Crystal record: W3Ge2Si4 (Cm)

The starting structure is that of WSi2 (I4/mmm), with 1/3 of the Si replaced by Ge in one ordered arrangement.

r2SCAN: meta-GGA DFT (VASP), gave the structure
LDA: plane-wave DFT (Quantum ESPRESSO), relaxed for itself
PET-OMat-S: machine-learned potential, relaxed for itself

Computing times, on virtual CPUs of a shared server
Method | k-points | One run
r2SCAN (VASP) | 8×8×7 | not given
r2SCAN (GPAW) | 8×8×7 | 7 min on 8 CPUs
LDA (Quantum ESPRESSO) | 8×8×7 | not given
LAK (VASP) | 8×8×7 | not given
PET-OMat-S | n/a | under 1 s on 1 CPU
One run is the wall time to compute the 9-atom cell from scratch, at fixed geometry with those k-points, plus any analysis of its bands, orbitals and charges, which differs between methods.

The density of states is a broadened average over interpolated bands, and can be 20% or more from the value at the Fermi level itself. The orbitals' densities at the program's own Fermi level add up to more than the r2SCAN density of states. Two such values in three are over 10% too low, and some by half.

The crystal is monoclinic (Cm). Its primitive cell in POSCAR format:
W3Ge2Si4
1.0
1.1324 2.2992 -5.9655
1.1324 -2.2992 -5.9655
-4.5808 0 -0.0099
Si Ge W
4 2 3
Direct
0.8884 0.8884 0.4466
0.5517 0.5517 0.7818
0.4458 0.4458 0.2187
0.2231 0.2231 0.1199
0.7778 0.7778 0.886
0.1115 0.1115 0.5556
0 0 0.0009
0.6656 0.6656 0.3282
0.3361 0.3361 0.6623

At 0 K, PET-OMat-S finds no imaginary vibration in a supercell of 72 atoms.

Formation energy (eV/atom): r2SCAN gives −0.138, LDA gives −0.280, PET-OMat-S gives −0.172
Volume per atom (Å³): r2SCAN gives 13.97, LDA gives 13.62, PET-OMat-S gives 14.23
Bulk modulus (GPa): PET-OMat-S gives 198
Density of states at E_F (states/eV per atom): r2SCAN gives 0.09, LDA gives 0.12

It has no band gap in r2SCAN, and the states at the Fermi level are mainly W d.